Relaxed structures: AlBN2

In AlBN2, every Al atom was replaced by Sc, In or Sb. Each began in the structure of AlBN2, and the atoms and the lattice relaxed within its symmetry.

AlBN2 (P-6m2), unstable to distortion according to a learned potential, relaxed in rev-vdW-DF2 (VASP):
{"group": "P-6m2", "cell": {"a": 2.879, "c": 6.236}, "sites": [["Al", "1d", "1/3", "2/3", 0.5], ["B", "1a", 0, 0, 0], ["N", "1c", "1/3", "2/3", 0], ["N", "1f", "2/3", "1/3", 0.5]]}

InBN2 (P-6m2), unstable to distortion according to a learned potential, relaxed in rev-vdW-DF2 (VASP):
{"group": "P-6m2", "cell": {"a": 3.254, "c": 6.315}, "sites": [["B", "1a", 0, 0, 0], ["In", "1d", "1/3", "2/3", 0.5], ["N", "1c", "1/3", "2/3", 0], ["N", "1f", "2/3", "1/3", 0.5]]}

SbBN2 (P-6m2), unstable to distortion according to a learned potential, relaxed in rev-vdW-DF2 (VASP):
{"group": "P-6m2", "cell": {"a": 3.431, "c": 4.765}, "sites": [["B", "1a", 0, 0, 0], ["N", "1c", "1/3", "2/3", 0], ["N", "1f", "2/3", "1/3", 0.5], ["Sb", "1d", "1/3", "2/3", 0.5]]}

ScBN2 (P-6m2), held on the lattice of AlBN2, relaxed in rev-vdW-DF2 (VASP):
{"group": "P-6m2", "cell": {"a": 2.879, "c": 6.236}, "sites": [["B", "1a", 0, 0, 0], ["N", "1c", "1/3", "2/3", 0], ["N", "1f", "2/3", "1/3", 0.5], ["Sc", "1d", "1/3", "2/3", 0.5]]}
